Relaxed structures: KYSiS4

In KYSiS4, one Si atom in 4 was replaced by Ga or Bi. All runs used one cell of 28 atoms, in which the atoms and the lattice relaxed.

KYSiS4 (P21), relaxed in r2SCAN:
{"group": "P2_1", "cell": {"a": 6.41, "b": 6.62, "c": 8.591, "beta": 107.43}, "sites": [["K", "2a", 0.2314, 0.5001, 0.435], ["S", "2a", 0.0793, 0.9309, 0.9324], ["S", "2a", 0.0812, 0.9855, 0.3309], ["S", "2a", 0.4755, 0.2489, 0.2018], ["S", "2a", 0.4817, 0.2525, 0.7783], ["Si", "2a", 0.2782, 0.9845, 0.1751], ["Y", "2a", 0.2701, 0.5217, 0.9498]]}

Ga substituting for Si in KYSiS4 (P21), 1 in 4, relaxed in r2SCAN:
28
Lattice="3.8404 0.0326 8.2598 -6.441 6.4608 0.0125 -6.5049 -6.5204 -0.012" pbc="T T T"
Y -8.323 -3.179 0.412
S -7.138 -0.47 0.55
Y -8.348 3.331 0.452
S -0.655 -0.353 0.553
Si -5.143 3.122 1.442
Ga -5.215 -3.37 1.477
S -10.396 -1.678 1.651
S -3.822 -1.581 1.723
S -10.053 1.506 1.822
S -3.707 1.591 1.832
S -6.781 3.144 2.741
S -6.991 -3.362 2.791
K -6.18 -0.098 3.587
K 0.338 0.027 3.603
K -3.025 -3.279 4.618
K -3 3.216 4.67
S -8.778 -0.141 5.526
S -2.284 -0.112 5.541
S -5.401 -1.62 6.445
S 1.094 -1.602 6.458
S -5.15 1.632 6.582
S 1.262 1.644 6.585
Si -3.951 -0.113 6.811
Si 2.517 -0.057 6.814
S -1.991 -3.652 7.586
S -1.949 2.829 7.714
Y -0.737 0.112 7.84
Y -7.207 0.189 7.816

Ga substituting for Si in KYSiS4 (P21), 1 in 4, relaxed in PBEsol:
28
Lattice="3.77 0.03 8.215 -6.3717 6.3399 0.0336 -6.4221 -6.3857 0.0066" pbc="T T T"
Y -8.216 -3.112 0.444
Y -8.255 3.275 0.472
S -7.058 -0.46 0.59
S -0.649 -0.375 0.566
Si -5.082 3.074 1.446
Ga -5.149 -3.286 1.483
S -10.244 -1.595 1.691
S -3.746 -1.511 1.749
S -9.912 1.47 1.844
S -3.634 1.545 1.835
S -6.916 -3.285 2.813
S -6.716 3.086 2.755
K -6.118 -0.095 3.592
K 0.318 0.036 3.582
K -3.004 -3.213 4.606
K -2.975 3.154 4.657
S -8.686 -0.131 5.521
S -2.267 -0.11 5.522
S -5.398 -1.603 6.44
S 1.019 -1.59 6.421
S 1.197 1.641 6.542
S -5.139 1.638 6.551
Si -3.93 -0.102 6.801
Si 2.464 -0.055 6.781
S -1.99 -3.583 7.545
S -1.952 2.762 7.669
Y -0.755 0.102 7.819
Y -7.151 0.189 7.81

Bi substituting for Si in KYSiS4 (P21), 1 in 4, spin-polarized, relaxed in r2SCAN:
28
Lattice="3.8904 0.1053 8.2176 -6.4762 6.6471 0.0465 -6.6542 -6.8192 -0.0398" pbc="T T T"
Y -8.637 -3.44 0.326
Y -8.377 3.41 0.426
S -0.618 -0.492 0.493
S -7.163 -0.684 0.601
Si -5.188 3.26 1.39
S -10.61 -1.83 1.545
Bi -5.35 -3.368 1.685
S -3.592 -1.462 1.651
S -10.034 1.495 1.814
S -3.828 1.695 1.804
S -6.817 3.289 2.717
S -7.575 -4.019 2.769
K 0.244 -0.126 3.557
K -6.203 0.204 3.629
K -2.914 -3.338 4.634
K -3.21 3.441 4.694
S -8.891 -0.157 5.489
S -2.314 -0.111 5.565
S -5.438 -1.64 6.37
S 1.123 -1.563 6.389
S 1.311 1.705 6.524
S -5.171 1.616 6.644
Si -3.978 -0.159 6.841
Si 2.565 -0.021 6.756
S -2.153 -3.919 7.574
S -1.963 2.912 7.642
Y -7.314 0.159 7.788
Y -0.726 0.246 7.805

Bi substituting for Si in KYSiS4 (P21), 1 in 4, spin-polarized, relaxed in PBEsol:
28
Lattice="3.8319 0.1101 8.1663 -6.3978 6.5637 0.0601 -6.5667 -6.7269 -0.0388" pbc="T T T"
Y -8.545 -3.388 0.317
Y -8.272 3.366 0.438
S -0.6 -0.53 0.509
S -7.074 -0.713 0.628
Si -5.12 3.233 1.402
Bi -5.303 -3.296 1.628
S -10.453 -1.764 1.565
S -3.51 -1.415 1.658
S -9.896 1.48 1.797
S -3.753 1.665 1.82
S -7.5 -3.989 2.73
S -6.749 3.26 2.733
K 0.255 -0.11 3.541
K -6.123 0.233 3.623
K -2.904 -3.269 4.586
K -3.142 3.434 4.689
S -8.775 -0.141 5.462
S -2.267 -0.106 5.54
S -5.415 -1.611 6.331
S 1.069 -1.554 6.357
S 1.256 1.708 6.481
S -5.117 1.634 6.609
Si 2.519 -0.014 6.724
Si -3.935 -0.148 6.811
S -2.171 -3.908 7.483
S -1.941 2.851 7.603
Y -7.219 0.169 7.756
Y -0.713 0.24 7.781
